Relaxed structures: AlH3

Biaxial strain was applied to AlH3 in the (10-10) plane. Positive strain is tensile. The atoms and the rest of the lattice relaxed, so that the only stress is the imposed one.

AlH3 (R-3c), relaxed in revPBE (Quantum ESPRESSO):
{"group": "R-3c", "cell": {"a": 4.532, "c": 11.833}, "sites": [["Al", "6b", 0, 0, 0], ["H", "18e", 0, 0.3839, 0.75]]}

AlH3 (R-3c), -0.75% biaxial strain in the (10-10) plane, relaxed in PBEsol (VASP):
{"group": "C2/c", "cell": {"a": 7.519, "b": 4.302, "c": 4.635, "beta": 122.88}, "sites": [["Al", "4d", 0.25, 0.25, 0.5], ["H", "4e", 0, 0.0926, 0.25], ["H", "8f", 0.1716, 0.4213, 0.7491]]}

AlH3 (R-3c), -0.75% biaxial strain in the (10-10) plane, relaxed in revPBE (Quantum ESPRESSO):
{"group": "C2/c", "cell": {"a": 7.844, "b": 4.498, "c": 4.712, "beta": 123.82}, "sites": [["Al", "4d", 0.25, 0.25, 0.5], ["H", "4e", 0, 0.1294, 0.25], ["H", "8f", 0.1898, 0.4396, 0.7495]]}

AlH3 (R-3c), -0.75% biaxial strain in the (10-10) plane, relaxed in r2SCAN (VASP):
{"group": "C2/c", "cell": {"a": 7.676, "b": 4.393, "c": 4.659, "beta": 123.47}, "sites": [["Al", "4d", 0.25, 0.25, 0.5], ["H", "4e", 0, 0.1188, 0.25], ["H", "8f", 0.1847, 0.4345, 0.7492]]}

AlH3 (R-3c), -0.75% biaxial strain in the (10-10) plane, relaxed in PBE (CP2K):
{"group": "C2/c", "cell": {"a": 7.758, "b": 4.444, "c": 4.694, "beta": 123.57}, "sites": [["Al", "4d", 0.25, 0.25, 0.5], ["H", "4e", 0, 0.1205, 0.25], ["H", "8f", 0.1855, 0.4352, 0.7494]]}

AlH3 (R-3c), -1.5% biaxial strain in the (10-10) plane, relaxed in PBEsol (VASP):
{"group": "C2/c", "cell": {"a": 7.534, "b": 4.269, "c": 4.62, "beta": 123.26}, "sites": [["Al", "4d", 0.25, 0.25, 0.5], ["H", "4e", 0, 0.0895, 0.25], ["H", "8f", 0.1704, 0.4197, 0.7481]]}

AlH3 (R-3c), -1.5% biaxial strain in the (10-10) plane, relaxed in r2SCAN (VASP):
{"group": "C2/c", "cell": {"a": 7.691, "b": 4.36, "c": 4.644, "beta": 123.85}, "sites": [["Al", "4d", 0.25, 0.25, 0.5], ["H", "4e", 0, 0.1157, 0.25], ["H", "8f", 0.1834, 0.433, 0.7483]]}

AlH3 (R-3c), -2.25% biaxial strain in the (10-10) plane, relaxed in PBEsol (VASP):
{"group": "C2/c", "cell": {"a": 7.552, "b": 4.237, "c": 4.605, "beta": 123.64}, "sites": [["Al", "4d", 0.25, 0.25, 0.5], ["H", "4e", 0, 0.0864, 0.25], ["H", "8f", 0.1692, 0.4182, 0.7469]]}

AlH3 (R-3c), -2.25% biaxial strain in the (10-10) plane, relaxed in revPBE (Quantum ESPRESSO):
{"group": "C2/c", "cell": {"a": 7.844, "b": 4.43, "c": 4.674, "beta": 124.41}, "sites": [["Al", "4d", 0.25, 0.25, 0.5], ["H", "4e", 0, 0.1208, 0.25], ["H", "8f", 0.1859, 0.4355, 0.748]]}

AlH3 (R-3c), -2.25% biaxial strain in the (10-10) plane, relaxed in r2SCAN (VASP):
{"group": "C2/c", "cell": {"a": 7.704, "b": 4.327, "c": 4.628, "beta": 124.21}, "sites": [["Al", "4d", 0.25, 0.25, 0.5], ["H", "4e", 0, 0.1121, 0.25], ["H", "8f", 0.1819, 0.4315, 0.7471]]}

AlH3 (R-3c), -2.25% biaxial strain in the (10-10) plane, relaxed in PBE (CP2K):
{"group": "C2/c", "cell": {"a": 7.77, "b": 4.377, "c": 4.658, "beta": 124.22}, "sites": [["Al", "4d", 0.25, 0.25, 0.5], ["H", "4e", 0, 0.1127, 0.25], ["H", "8f", 0.1821, 0.4316, 0.7476]]}

AlH3 (R-3c), -2.25% biaxial strain in the (10-10) plane, other dimensions held, relaxed in PBEsol (VASP):
{"group": "C2/c", "cell": {"a": 7.507, "b": 4.237, "c": 4.578, "beta": 123.13}, "sites": [["Al", "4d", 0.25, 0.25, 0.5], ["H", "4e", 0, 0.0866, 0.25], ["H", "8f", 0.1685, 0.4172, 0.7486]]}

AlH3 (R-3c), -2.25% biaxial strain in the (10-10) plane, other dimensions held, relaxed in revPBE (Quantum ESPRESSO):
{"group": "C2/c", "cell": {"a": 7.849, "b": 4.43, "c": 4.66, "beta": 124.16}, "sites": [["Al", "4d", 0.25, 0.25, 0.5], ["H", "4e", 0, 0.1225, 0.25], ["H", "8f", 0.1865, 0.4344, 0.7499]]}

AlH3 (R-3c), -2.25% biaxial strain in the (10-10) plane, other dimensions held, relaxed in r2SCAN (VASP):
{"group": "C2/c", "cell": {"a": 7.666, "b": 4.327, "c": 4.602, "beta": 123.73}, "sites": [["Al", "4d", 0.25, 0.25, 0.5], ["H", "4e", 0, 0.1126, 0.25], ["H", "8f", 0.1815, 0.4301, 0.7491]]}

AlH3 (R-3c), -2.25% biaxial strain in the (10-10) plane, other dimensions held, relaxed in PBE (CP2K):
{"group": "C2/c", "cell": {"a": 7.755, "b": 4.377, "c": 4.639, "beta": 123.87}, "sites": [["Al", "4d", 0.25, 0.25, 0.5], ["H", "4e", 0, 0.1138, 0.25], ["H", "8f", 0.1822, 0.4305, 0.7494]]}
